Relaxed structures: MgZnO2

In MgZnO2, every Mg atom was replaced by Cu, Cd or Sn. Each began in the structure of MgZnO2, and the atoms and the lattice relaxed within its symmetry.

CuZnO2 (R3m), relaxed in r2SCAN:
{"group": "R3m", "cell": {"a": 3.195, "c": 31.116}, "sites": [["Cu", "3a", 0, 0, 0.2498], ["Cu", "3a", 0, 0, 0.9982], ["O", "3a", 0, 0, 0.0622], ["O", "3a", 0, 0, 0.3129], ["O", "3a", 0, 0, 0.5643], ["O", "3a", 0, 0, 0.8129], ["Zn", "3a", 0, 0, 0.5007], ["Zn", "3a", 0, 0, 0.7491]]}

SnZnO2 (R3m), unstable to distortion according to a learned potential, relaxed in r2SCAN:
{"group": "R3m", "cell": {"a": 3.271, "c": 38.621}, "sites": [["O", "3a", 0, 0, 0.0795], ["O", "3a", 0, 0, 0.3138], ["O", "3a", 0, 0, 0.5445], ["O", "3a", 0, 0, 0.8121], ["Sn", "3a", 0, 0, 0.0099], ["Sn", "3a", 0, 0, 0.2417], ["Zn", "3a", 0, 0, 0.4904], ["Zn", "3a", 0, 0, 0.758]]}

CdZnO2 (R3m), held on the lattice of MgZnO2, relaxed in r2SCAN:
{"group": "R3m", "cell": {"a": 3.225, "c": 31.5}, "sites": [["Cd", "3a", 0, 0, 0.7533], ["Cd", "3a", 0, 0, 0.9932], ["O", "3a", 0, 0, 0.1871], ["O", "3a", 0, 0, 0.4479], ["O", "3a", 0, 0, 0.6882], ["O", "3a", 0, 0, 0.927], ["Zn", "3a", 0, 0, 0.2467], ["Zn", "3a", 0, 0, 0.5066]]}
